Crystal record: Mo4Al3SiGe4 (Imm2)

Mo4Al3SiGe4 was built from WGe2 (I4/mmm) by replacing 50% of the Ge by Al in an ordered pattern, then replacing W by Mo, then replacing 25% of the Al by Si in an ordered pattern.

How was it computed?
r2SCAN: meta-GGA DFT (our DFT code), gave the structure
HSE06: hybrid DFT (our DFT code), at the r2SCAN geometry
PBEsol: plane-wave DFT (our DFT code), relaxed for itself

Computing times, on virtual CPUs of a shared AMD EPYC server
Method | k-points | One run
r2SCAN (our DFT code) | 8×8×8 | 3.1 min on 1 CPU
r2SCAN (GPAW) | 8×8×8 | not given
PBEsol (our DFT code) | 8×8×8 | 1.9 min on 1 CPU
r2SCAN+rVV10 (our DFT code) | 8×8×8 | 2.3 min on 1 CPU
HSE06 (our DFT code) | 8×8×8 | 2.7 min on 16 CPUs
One run is the wall time to compute the 12-atom cell from scratch, at fixed geometry with those k-points, plus any analysis of its bands, orbitals and charges, which differs between methods.

HSE06 tends to make a metal's bands too wide and its moments too large, so a GGA is often nearer to measurement. The density of states is a broadened average over interpolated bands, and can be 20% or more from the value at the Fermi level itself.

Where are the atoms?
The crystal is orthorhombic (Imm2). Its primitive cell in extended XYZ format, in Å:
12
Lattice="3.2658 -3.2658 0 -1.6333 -4.8991 -4.1585 1.6333 4.8991 -4.1585" pbc="T T T"
Ge 0.011 -3.255 -5.5
Ge 1.633 -1.633 -1.357
Ge 3.255 -0.011 -5.5
Ge 0 0 -5.536
Si 0 0 -2.811
Al -0.029 -3.295 -2.76
Al 1.633 -1.633 -6.946
Al 3.295 0.029 -2.76
Mo 0 0 -0.092
Mo 1.598 1.598 -4.173
Mo 1.633 -1.633 -4.133
Mo 1.667 -4.864 -4.173

What does the calculation predict?
Property | Method and value
Formation energy (eV/atom) | r2SCAN gives −0.208, PBEsol gives −0.290
Volume per atom (Å³) | r2SCAN gives 14.79, PBEsol gives 14.64
Density of states within 0.4 eV of E_F (states/eV per atom) | r2SCAN gives 0.49, HSE06 gives 0.41, PBEsol gives 0.52

It has no band gap in r2SCAN, and the states at the Fermi level are mainly Mo d. It has none in HSE06 either.

What is known of its stability?
At 0 K, the machine-learned potential PET-MAD-S 1.6 finds no imaginary vibration in a supercell of 24 atoms. Its r2SCAN energy of mixing from MoAlGe and MoSiGe in the I4mm structure is −11 meV/atom.